Relaxed structures: Sr2IrPt3Ge4

One point defect at a time was put into Sr2IrPt3Ge4: Ge interstitial; Sr interstitial. The perfect cell has 30 atoms. Its lattice was held, and the atoms relaxed.

Sr2IrPt3Ge4 (P-4m2), relaxed in r2SCAN:
{"group": "P-4m2", "cell": {"a": 4.284, "c": 10.498}, "sites": [["Ge", "1c", 0.5, 0.5, 0.5], ["Ge", "1d", 0, 0, 0.5], ["Ge", "2g", 0, 0.5, 0.1299], ["Ir", "1a", 0, 0, 0], ["Pt", "1b", 0.5, 0.5, 0], ["Pt", "2g", 0, 0.5, 0.3723], ["Sr", "2g", 0, 0.5, 0.7459]]}

Sr2IrPt3Ge4 (P-4m2), relaxed in PBEsol:
{"group": "P-4m2", "cell": {"a": 4.246, "c": 10.484}, "sites": [["Ge", "1c", 0.5, 0.5, 0.5], ["Ge", "1d", 0, 0, 0.5], ["Ge", "2g", 0, 0.5, 0.1311], ["Ir", "1a", 0, 0, 0], ["Pt", "1b", 0.5, 0.5, 0], ["Pt", "2g", 0, 0.5, 0.3707], ["Sr", "2g", 0, 0.5, 0.7462]]}

A neutral Ge interstitial in Sr2IrPt3Ge4 (P-4m2), 30-atom cell, relaxed in r2SCAN:
31
Lattice="4.2838 4.2838 0 -4.2838 8.5676 0 0 0 10.4979" pbc="T T T"
Pt 2.086 2.105 0.05
Ir 0.055 4.167 0.018
Pt 1.993 6.466 0.043
Ir -0.072 8.548 0.023
Ge -2.655 8.153 0.224
Ge 2.142 8.455 1.446
Ge 2.01 4.266 1.48
Ge -1.535 9.043 2.02
Sr 0.014 2.09 2.661
Sr -0.003 6.406 2.689
Sr 0.322 11.041 2.697
Pt -2.098 4.302 3.901
Pt 2.17 4.305 3.928
Pt -2.074 8.622 4.297
Ge 0.016 4.288 5.222
Ge 2.169 6.449 5.219
Ge 2.171 2.271 5.339
Ge 4.243 4.311 5.342
Ge -2.114 6.366 5.337
Ge 0.156 8.598 5.319
Pt -0.018 2.192 6.597
Pt 0.055 6.412 6.572
Pt 0.017 10.718 6.641
Sr -2.116 8.583 7.743
Sr 2.095 4.292 7.777
Sr 2.144 8.537 7.814
Ge -0.047 2.184 9.11
Ge 0.03 6.421 9.095
Ge -0.013 10.703 9.181
Ir 3.72 4.389 10.258
Pt -2.011 5.944 10.305

A neutral Ge interstitial in Sr2IrPt3Ge4 (P-4m2), 30-atom cell, relaxed in PBEsol:
31
Lattice="4.246 4.246 0 -4.246 8.4919 0 0 0 10.4845" pbc="T T T"
Pt 2.05 2.094 0.044
Ir 0.063 4.136 0.015
Pt 1.979 6.416 0.041
Ir -0.065 8.451 0.011
Ge -2.623 8.082 0.218
Ge 1.993 4.235 1.498
Ge 2.127 8.378 1.465
Ge -1.496 8.992 2.011
Sr 0.015 2.072 2.657
Sr -0.008 6.352 2.686
Sr 0.336 10.962 2.684
Pt -2.086 4.269 3.892
Pt 2.156 4.263 3.919
Pt -2.059 8.547 4.269
Ge 0.016 4.249 5.217
Ge 2.147 6.391 5.213
Ge 2.152 2.245 5.342
Ge 4.21 4.267 5.341
Ge -2.101 6.316 5.334
Ge 0.145 8.522 5.32
Pt -0.019 2.169 6.601
Pt 0.05 6.353 6.575
Pt 0.016 10.623 6.659
Sr -2.101 8.505 7.74
Sr 2.078 4.25 7.764
Sr 2.121 8.461 7.798
Ge -0.058 2.169 9.08
Ge 0.034 6.348 9.061
Ge -0.015 10.603 9.167
Ir 3.677 4.349 10.245
Pt -1.995 5.877 10.292

A neutral Sr interstitial in Sr2IrPt3Ge4 (P-4m2), 30-atom cell, relaxed in r2SCAN:
31
Lattice="4.2838 4.2838 0 -4.2838 8.5676 0 0 0 10.4979" pbc="T T T"
Ir -0.083 8.639 0.004
Ge 2.318 4.417 0.448
Ge -2.143 4.337 1.37
Ge -2.113 8.55 1.395
Sr 0.913 3.275 2.581
Sr 3.519 5.503 2.731
Sr -0.051 6.543 2.653
Sr 0.054 10.627 2.665
Pt -2.043 4.219 3.792
Pt -2.22 8.635 3.821
Pt 2.157 4.308 4.817
Ge -2.15 6.414 5.136
Ge 0.007 8.551 5.134
Ge -0.203 4.275 5.437
Ge 2.112 6.655 5.428
Ge -2.182 10.513 5.408
Ge -4.071 8.52 5.465
Pt -0.102 6.497 6.577
Pt 0.057 10.585 6.563
Pt -0.033 2.117 6.752
Sr 2.1 4.236 7.863
Sr -2.115 8.517 7.866
Sr 2.111 8.596 7.891
Ge -0.08 6.471 9.073
Ge 0.03 10.61 9.056
Ge -0.144 1.996 9.253
Ir -0.058 4.259 10.338
Ir -3.983 8.355 10.336
Pt 1.928 6.729 10.389
Pt -2.168 10.596 10.39
Pt -2.073 6.359 10.492

A neutral Sr interstitial in Sr2IrPt3Ge4 (P-4m2), 30-atom cell, relaxed in PBEsol:
31
Lattice="4.246 4.246 0 -4.246 8.4919 0 0 0 10.4845" pbc="T T T"
Ir -0.079 8.559 0.002
Ge 2.274 4.377 0.459
Ge -2.13 4.301 1.385
Ge -2.095 8.469 1.404
Sr 0.915 3.218 2.586
Sr -0.046 6.473 2.645
Sr 3.467 5.456 2.726
Sr 0.052 10.538 2.659
Pt -2.025 4.177 3.784
Pt -2.201 8.563 3.806
Pt 2.141 4.265 4.802
Ge -2.129 6.358 5.119
Ge 0.005 8.477 5.113
Ge -0.199 4.24 5.434
Ge 2.092 6.593 5.43
Ge -2.155 10.416 5.414
Ge -4.03 8.446 5.462
Pt -0.104 6.446 6.575
Pt 0.062 10.489 6.564
Pt -0.03 2.099 6.755
Sr 2.083 4.202 7.863
Sr -2.098 8.445 7.861
Sr 2.095 8.521 7.876
Ge -0.081 6.419 9.04
Ge 0.039 10.517 9.026
Ge -0.134 1.989 9.228
Ir -0.078 4.238 10.329
Ir -3.957 8.288 10.33
Pt 1.919 6.676 10.368
Pt -2.129 10.494 10.37
Pt -2.06 6.307 10.476
